Computed properties of Cu2Zn3 (P-3m1)

Cu2Zn3 was derived from Cu2Al3 (P-3m1) by replacing Al by Zn.

Method
Our DFT code relaxed the cell in r2SCAN, with our DFT code's soft PAW datasets, plane waves to 500 eV, Gaussian smearing of 0.1 eV. A copy was also relaxed with PBEsol (our DFT code).

Computing times, on virtual CPUs of a shared AMD EPYC server
Method | k-points | One run
r2SCAN (our DFT code) | 11×11×8 | 42 s on 1 CPU
PBEsol (our DFT code) | 11×11×8 | 30 s on 1 CPU
rMS-RPBEl (VASP) | 11×11×8 | not given
rSCAN (VASP) | 11×11×8 | not given
HSE06 (our DFT code) | 9×9×7 | 44 s on 4 CPUs
HSE03 (our DFT code) | 9×9×7 | 41 s on 4 CPUs
RPA@r2SCAN (VASP) | n/a | not given
One run is the wall time to compute the 5-atom cell from scratch, at fixed geometry with those k-points, plus any analysis of its bands, orbitals and charges, which differs between methods. The RPA's time for a cell covers about twenty starts of its program, on the primitive cell and several k-meshes, which count as one run.

The plasma energy is the unscreened one, from the bands' slopes on the Fermi surface, which was sampled on a fine grid of its own, and not on the k-mesh. It is not the plasmon's energy, which is shifted by transitions between bands. Among metals that have been measured, Drude fits to optical data mostly come within 10% of such values for simple and noble metals. They are up to about 40% lower for transition metals and their compounds, and lower still for strongly correlated ones. The mean over directions is a root mean square. The resistivity is only the part that phonons cause in a perfect, ordered crystal, by the Boltzmann equation with harmonic phonons and no thermal expansion. In tests, half of 74 compounds measured 1.1 to 2 times r2SCAN's value, or 1.2 to 2.1 times PBEsol's, in part from their defects. A quarter measured more, carbides often several times as much, and a few about a third less than was computed. The mean over directions is the inverse of the mean conductivity, and is near a polycrystal's value.

Properties
Property | Method and value
Formation energy (eV/atom) | r2SCAN gives −0.033, PBEsol gives −0.015
Volume per atom (Å³) | r2SCAN gives 14.15, PBEsol gives 13.98
Resistivity from phonons at 300 K (mean over directions), in μΩ cm | r2SCAN gives 9.62, PBEsol gives 10.71
Drude plasma energy (mean over directions), in eV | r2SCAN gives 8.50, PBEsol gives 8.45

It has no band gap in r2SCAN. It has none in HSE06 or HSE03 either.

Stability
At 0 K, r2SCAN finds no imaginary vibration in a supercell of 160 atoms, though the machine-learned potential PET-OMAD-S finds a vibration that is very soft or unstable. The RPA's numerical error is about 5 meV per atom in a crystal with a clear gap and 15 in one without, or at times three times that, so it doesn't resolve smaller differences. In RPA@r2SCAN (VASP), at the r2SCAN geometry, this crystal's formation energy from the elements is −0.030 eV/atom.

Structure
data_Cu2Zn3
_symmetry_space_group_name_H-M 'P-3m1'
_symmetry_Int_Tables_number 164
_cell_length_a 4.065
_cell_length_b 4.065
_cell_length_c 4.943
_cell_angle_alpha 90
_cell_angle_beta 90
_cell_angle_gamma 120
loop_
_atom_site_label
_atom_site_fract_x
_atom_site_fract_y
_atom_site_fract_z
Zn1 0 0 0
Zn2 0.6667 0.3333 0.3644
Cu1 0.3333 0.6667 0.1379